MnPb4 (Fmmm)

MnPb4 was modelled from MnSn4 (I4/mmm) by replacing Sn by Pb.

How was it computed?
The geometry is from PBEsol (VASP, 500 eV cutoff) under symmetry constraints. Values from the machine-learned potential MACE-MPA-0 follow a separate relaxation.

Computing times, on virtual CPUs of a shared Intel Xeon server
Method | k-points | One run
PBEsol (VASP) | 5×5×5 | not given
MVS (VASP) | 5×5×5 | not given
r2SCAN (VASP) | 5×5×5 | not given
MACE-MPA-0 | n/a | under 1 s on 1 CPU
PBEsol+DMFT (w2dynamics) | 8×8×8 | 7.9 min on 8 CPUs
One run is the wall time to compute the 10-atom cell from scratch, at fixed geometry with those k-points, plus any analysis of its bands, orbitals and charges, which differs between methods. DMFT's k-points and times are for primitive cells, which can have fewer atoms, and one run covers its bands and all the iterations of its loop.

The relaxed crystal lies within 0.1 Å of the higher symmetry I4/mmm. In a test of crystals so near a higher symmetry, about one in twenty had stopped over 1 meV per atom short of its minimum. The formation energy's elemental references include antiferromagnetic fcc Mn. The density of states is a broadened average over interpolated bands, and can be 20% or more from the value at the Fermi level itself. Bulk MnPb4 was computed with one antiparallel order, which can lower its symmetry. At its relaxed geometry under PBEsol, the parallel order ends about 25 meV per magnetic atom lower, so the moment, gap and stability given are not the ground state's.

Where are the atoms?
The crystal is orthorhombic (Fmmm). Its 10-atom cell in JSON:
{"lattice_angstrom": [[4.6492, -4.6492, 0.0], [4.673, 4.673, 0.0], [-2.3246, 2.3246, 6.4396]], "species": ["Mn", "Mn", "Pb", "Pb", "Pb", "Pb", "Pb", "Pb", "Pb", "Pb"], "fractional": [[0.0, 0.0, 0.0], [0.5, 0.5, 0.0], [0.3786, 0.75, 0.2571], [0.6214, 0.25, 0.7429], [0.3786, 0.25, 0.2571], [0.6214, 0.75, 0.7429], [0.8786, 0.25, 0.2571], [0.1214, 0.75, 0.7429], [0.8786, 0.75, 0.2571], [0.1214, 0.25, 0.7429]]}

What does the calculation predict?
Property | PBEsol | MACE-MPA-0
Formation energy (eV/atom) | 0.288 | 0.236
Volume per atom (Å³) | 27.98 | 30.65
Bulk modulus (GPa) | n/a | 32
Density of states within 0.4 eV of E_F (states/eV per atom) | 0.66 | n/a

It has no band gap in PBEsol, and the states at the Fermi level are mainly Mn d and Pb p. Dynamical mean-field theory (PBEsol+DMFT in w2dynamics; U = 6 eV and J = 0.76 eV on Mn d) describes the paramagnet at 600 K. Such results depend on U and J. The paramagnet is a bad metal, in which d electrons of Mn scatter too strongly to form quasiparticles, so it has no mass enhancement. It has unscreened d moments of up to 3.3 μB.

What is known of its stability?
At 0 K, MACE-MPA-0 finds a vibration that is very soft or unstable. In PBEsol it is unstable against its elements.